ScInS2Te (Imm2)

ScInS2Te was built from SbGaS2Te (Imm2; itself made from Ga2S2Te by substitution) by replacing Ga by In, then replacing Sb by Sc.

PBE: plane-wave DFT, gave the structure
PET-OMat-S: machine-learned potential, relaxed for itself

Computing times, on virtual CPUs of a shared Intel Xeon (Granite Rapids) server
Method | k-points | One run
PBE | 4×4×4 | 1.7 min on 1 CPU
r2SCAN+SOC | 4×4×4 | 6.9 min on 2 CPUs
PET-OMat-S | n/a | under 1 s on 1 CPU
One run is the wall time to compute the 10-atom cell from scratch, at fixed geometry with those k-points, plus any analysis of its bands, orbitals and charges, which differs between methods.

The cell's proportions changed by 32% as it relaxed. Spin-orbit coupling is left out of the properties listed below, though the crystal holds Te. The formation energy's elemental references include the S8 molecule.

The crystal is orthorhombic, Imm2 (No. 44), with a = 7.671 Å, b = 7.887 Å, c = 11.142 Å. Its sites are S 4d (0, 0.265, 0.6155), 4c (0.232, 0, 0.8705); In 4c (0.271, 0, 0.0957); Sc 4d (0, 0.216, 0.8341); Te 2b (1/2, 0, 0.4777), 2a (0, 0, 0.2576). Sc has 3 S at 2.47 to 2.49 and 1 Te at 2.75 Å; In has 3 S at 2.53 to 2.56 and 1 Te at 2.75 Å.

Band gap (eV): PBE gives 1.62
Formation energy (eV/atom): PBE gives −0.932, PET-OMat-S gives −0.931
Volume per atom (Å³): PBE gives 33.71, PET-OMat-S gives 33.60
Bulk modulus (GPa): PBE gives 12
Shear modulus (GPa): PBE gives 5
Debye temperature from elasticity (K): PBE gives 122
Highest TO phonon at Γ (cm⁻¹): PBE gives 351, PET-OMat-S gives 354

In PBE the gap is nearly direct; the valence edge is mainly Te p; the conduction edge is mainly Sc d and In s.

At 0 K, PBE finds no imaginary vibration at the zone centre, though PET-OMat-S finds it unstable against strain.